Relaxed structures: NbCo2

In NbCo2, one Co atom in 16 was replaced by Ga, Ru or Rh. All runs used one cell of 24 atoms, in which the atoms and the lattice relaxed.

NbCo2 (Fd-3m), relaxed in r2SCAN+rVV10 (our DFT code):
{"group": "Fd-3m", "origin": 2, "cell": {"a": 6.657}, "sites": [["Co", "16c", 0, 0, 0], ["Nb", "8b", 0.125, 0.125, 0.625]]}

NbCo2 (Fd-3m), relaxed in rMS-RPBEl (VASP):
{"group": "Fd-3m", "origin": 2, "cell": {"a": 6.671}, "sites": [["Co", "16c", 0, 0, 0], ["Nb", "8b", 0.125, 0.125, 0.625]]}

Ga substituting for Co in NbCo2 (Fd-3m), 1 in 16, relaxed in r2SCAN (our DFT code):
{"group": "R-3m", "cell": {"a": 9.513, "c": 11.528}, "sites": [["Co", "9e", 0, 0.5, 0], ["Co", "18g", 0, 0.2497, 0.5], ["Co", "18h", 0.0843, 0.1686, 0.1692], ["Ga", "3a", 0, 0, 0], ["Nb", "6c", 0, 0, 0.3755], ["Nb", "18h", 0.0054, 0.5027, 0.3747]]}

Ga substituting for Co in NbCo2 (Fd-3m), 1 in 16, relaxed in PBEsol (our DFT code):
{"group": "R-3m", "cell": {"a": 9.472, "c": 11.476}, "sites": [["Co", "9e", 0, 0.5, 0], ["Co", "18g", 0, 0.2497, 0.5], ["Co", "18h", 0.0843, 0.1685, 0.1691], ["Ga", "3a", 0, 0, 0], ["Nb", "6c", 0, 0, 0.3755], ["Nb", "18h", 0.0058, 0.5029, 0.3748]]}

Ga substituting for Co in NbCo2 (Fd-3m), 1 in 16, relaxed in r2SCAN+rVV10 (our DFT code):
{"group": "R-3m", "cell": {"a": 9.488, "c": 11.498}, "sites": [["Co", "9e", 0, 0.5, 0], ["Co", "18g", 0, 0.2497, 0.5], ["Co", "18h", 0.0843, 0.1686, 0.1691], ["Ga", "3a", 0, 0, 0], ["Nb", "6c", 0, 0, 0.3754], ["Nb", "18h", 0.0053, 0.5026, 0.3747]]}

Ga substituting for Co in NbCo2 (Fd-3m), 1 in 16, relaxed in rMS-RPBEl (VASP):
{"group": "R-3m", "cell": {"a": 9.509, "c": 11.517}, "sites": [["Co", "9e", 0, 0.5, 0], ["Co", "18g", 0, 0.2499, 0.5], ["Co", "18h", 0.0842, 0.1684, 0.169], ["Ga", "3a", 0, 0, 0], ["Nb", "6c", 0, 0, 0.3755], ["Nb", "18h", 0.0059, 0.503, 0.3747]]}

Ga substituting for Co in NbCo2 (Fd-3m), 1 in 16, relaxed in HSE06 (our DFT code):
{"group": "R-3m", "cell": {"a": 9.505, "c": 11.429}, "sites": [["Co", "9e", 0, 0.5, 0], ["Co", "18g", 0, 0.2505, 0.5], ["Co", "18h", 0.0838, 0.1676, 0.1693], ["Ga", "3a", 0, 0, 0], ["Nb", "6c", 0, 0, 0.3752], ["Nb", "18h", 0.007, 0.5035, 0.374]]}

Ru substituting for Co in NbCo2 (Fd-3m), 1 in 16, relaxed in r2SCAN (our DFT code):
{"group": "R-3m", "cell": {"a": 9.467, "c": 11.674}, "sites": [["Co", "9e", 0, 0.5, 0], ["Co", "18g", 0, 0.25, 0.5], ["Co", "18h", 0.0839, 0.1679, 0.1705], ["Nb", "6c", 0, 0, 0.3769], ["Nb", "18h", 0.0048, 0.5024, 0.3754], ["Ru", "3a", 0, 0, 0]]}

Ru substituting for Co in NbCo2 (Fd-3m), 1 in 16, relaxed in PBEsol (our DFT code):
{"group": "R-3m", "cell": {"a": 9.423, "c": 11.629}, "sites": [["Co", "9e", 0, 0.5, 0], ["Co", "18g", 0, 0.2499, 0.5], ["Co", "18h", 0.0839, 0.1678, 0.1705], ["Nb", "6c", 0, 0, 0.3768], ["Nb", "18h", 0.0046, 0.5023, 0.3753], ["Ru", "3a", 0, 0, 0]]}

Ru substituting for Co in NbCo2 (Fd-3m), 1 in 16, relaxed in r2SCAN+rVV10 (our DFT code):
{"group": "R-3m", "cell": {"a": 9.442, "c": 11.645}, "sites": [["Co", "9e", 0, 0.5, 0], ["Co", "18g", 0, 0.25, 0.5], ["Co", "18h", 0.0839, 0.1679, 0.1705], ["Nb", "6c", 0, 0, 0.3769], ["Nb", "18h", 0.0048, 0.5024, 0.3754], ["Ru", "3a", 0, 0, 0]]}

Ru substituting for Co in NbCo2 (Fd-3m), 1 in 16, relaxed in rMS-RPBEl (VASP):
{"group": "R-3m", "cell": {"a": 9.462, "c": 11.667}, "sites": [["Co", "9e", 0, 0.5, 0], ["Co", "18g", 0, 0.25, 0.5], ["Co", "18h", 0.084, 0.168, 0.1702], ["Nb", "6c", 0, 0, 0.3768], ["Nb", "18h", 0.0046, 0.5023, 0.3754], ["Ru", "3a", 0, 0, 0]]}

Ru substituting for Co in NbCo2 (Fd-3m), 1 in 16, relaxed in HSE06 (our DFT code):
{"group": "R-3m", "cell": {"a": 9.436, "c": 11.623}, "sites": [["Co", "9e", 0, 0.5, 0], ["Co", "18g", 0, 0.2504, 0.5], ["Co", "18h", 0.084, 0.1681, 0.1701], ["Nb", "6c", 0, 0, 0.3773], ["Nb", "18h", 0.0051, 0.5025, 0.3761], ["Ru", "3a", 0, 0, 0]]}

Rh substituting for Co in NbCo2 (Fd-3m), 1 in 16, relaxed in r2SCAN (our DFT code):
{"group": "R-3m", "cell": {"a": 9.462, "c": 11.69}, "sites": [["Co", "9e", 0, 0.5, 0], ["Co", "18g", 0, 0.2504, 0.5], ["Co", "18h", 0.0835, 0.167, 0.1723], ["Nb", "6c", 0, 0, 0.3777], ["Nb", "18h", 0.0046, 0.5023, 0.3755], ["Rh", "3a", 0, 0, 0]]}

Rh substituting for Co in NbCo2 (Fd-3m), 1 in 16, relaxed in PBEsol (our DFT code):
{"group": "R-3m", "cell": {"a": 9.42, "c": 11.638}, "sites": [["Co", "9e", 0, 0.5, 0], ["Co", "18g", 0, 0.2503, 0.5], ["Co", "18h", 0.0836, 0.1672, 0.172], ["Nb", "6c", 0, 0, 0.3775], ["Nb", "18h", 0.0043, 0.5021, 0.3755], ["Rh", "3a", 0, 0, 0]]}

Rh substituting for Co in NbCo2 (Fd-3m), 1 in 16, relaxed in r2SCAN+rVV10 (our DFT code):
{"group": "R-3m", "cell": {"a": 9.437, "c": 11.658}, "sites": [["Co", "9e", 0, 0.5, 0], ["Co", "18g", 0, 0.2504, 0.5], ["Co", "18h", 0.0835, 0.1671, 0.1722], ["Nb", "6c", 0, 0, 0.3777], ["Nb", "18h", 0.0045, 0.5022, 0.3755], ["Rh", "3a", 0, 0, 0]]}

Rh substituting for Co in NbCo2 (Fd-3m), 1 in 16, relaxed in rMS-RPBEl (VASP):
{"group": "R-3m", "cell": {"a": 9.456, "c": 11.684}, "sites": [["Co", "9e", 0, 0.5, 0], ["Co", "18g", 0, 0.2503, 0.5], ["Co", "18h", 0.0836, 0.1672, 0.1721], ["Nb", "6c", 0, 0, 0.3775], ["Nb", "18h", 0.0043, 0.5021, 0.3756], ["Rh", "3a", 0, 0, 0]]}

Rh substituting for Co in NbCo2 (Fd-3m), 1 in 16, relaxed in HSE06 (our DFT code):
{"group": "R-3m", "cell": {"a": 9.424, "c": 11.672}, "sites": [["Co", "9e", 0, 0.5, 0], ["Co", "18g", 0, 0.2511, 0.5], ["Co", "18h", 0.083, 0.166, 0.1732], ["Nb", "6c", 0, 0, 0.3785], ["Nb", "18h", 0.0047, 0.5024, 0.3764], ["Rh", "3a", 0, 0, 0]]}
